Relaxed structures from a DFT study of 2H-WSe2 (P63/mmc) with Ta on 3.12% of the W sites (5.0×10²⁰ cm⁻³); bulk layered crystal, periodic array of neutral dopants, at the undoped r2SCAN+rVV10 lattice

They can include metastable forms, forms that only their symmetry keeps from distorting, and reference structures, such as a clean host or a free molecule. Many lattices were held, and may come from another functional.

A doped cell (64 Se, 1 Ta and 31 W atoms), relaxed in r2SCAN+rVV10 on the undoped crystal's lattice:
96
Lattice="0 0 13.1509 13.2001 0 0 6.6001 11.4316 0" pbc="T T T"
Se 1.65 0.952 1.624
Se 4.95 0.953 1.622
Se 8.25 0.952 1.624
Se 11.55 0.985 1.607
Se 3.301 3.81 1.622
Se 6.599 3.81 1.622
Se 9.898 3.818 1.618
Se 13.202 3.818 1.618
Se 4.95 6.669 1.624
Se 8.255 6.663 1.618
Se 11.55 6.668 1.62
Se 14.845 6.663 1.618
Se 6.628 9.51 1.607
Se 9.907 9.524 1.618
Se 13.193 9.524 1.618
Se 16.472 9.51 1.607
W 3.299 1.904 3.288
W 6.602 1.904 3.288
W 9.896 1.921 3.288
W 13.204 1.921 3.288
W 4.95 4.765 3.288
W 8.252 4.764 3.288
W 11.55 4.764 3.288
W 14.849 4.764 3.288
W 6.611 7.609 3.288
W 9.901 7.621 3.288
W 13.199 7.621 3.288
W 16.489 7.609 3.288
W 8.266 10.475 3.288
W 11.55 10.477 3.288
W 14.834 10.475 3.288
Ta 18.15 10.479 3.288
Se 1.65 0.952 4.952
Se 4.95 0.953 4.954
Se 8.25 0.952 4.952
Se 11.55 0.985 4.969
Se 3.301 3.81 4.954
Se 6.599 3.81 4.954
Se 9.898 3.818 4.957
Se 13.202 3.818 4.957
Se 4.95 6.669 4.952
Se 8.255 6.663 4.957
Se 11.55 6.668 4.955
Se 14.845 6.663 4.957
Se 6.628 9.51 4.969
Se 9.907 9.524 4.957
Se 13.193 9.524 4.957
Se 16.472 9.51 4.969
Se 3.3 1.905 8.195
Se 6.6 1.905 8.195
Se 9.9 1.905 8.194
Se 13.2 1.905 8.194
Se 4.95 4.763 8.195
Se 8.25 4.763 8.195
Se 11.55 4.763 8.195
Se 14.85 4.763 8.195
Se 6.6 7.621 8.194
Se 9.9 7.621 8.195
Se 13.2 7.621 8.195
Se 16.5 7.621 8.194
Se 8.25 10.479 8.194
Se 11.55 10.479 8.195
Se 14.851 10.479 8.194
Se 18.15 10.479 8.193
W 1.65 0.953 9.863
W 4.95 0.953 9.863
W 8.25 0.953 9.863
W 11.55 0.952 9.863
W 3.3 3.81 9.863
W 6.6 3.81 9.863
W 9.9 3.81 9.863
W 13.2 3.81 9.863
W 4.95 6.668 9.863
W 8.249 6.669 9.863
W 11.55 6.668 9.863
W 14.851 6.669 9.863
W 6.6 9.526 9.863
W 9.9 9.527 9.863
W 13.201 9.527 9.863
W 16.5 9.526 9.863
Se 3.3 1.905 11.532
Se 6.6 1.905 11.532
Se 9.9 1.905 11.532
Se 13.2 1.905 11.532
Se 4.95 4.763 11.532
Se 8.25 4.763 11.532
Se 11.55 4.763 11.531
Se 14.85 4.763 11.532
Se 6.6 7.621 11.532
Se 9.9 7.621 11.531
Se 13.2 7.621 11.531
Se 16.5 7.621 11.532
Se 8.25 10.479 11.532
Se 11.55 10.479 11.532
Se 14.851 10.479 11.532
Se 18.15 10.479 11.533
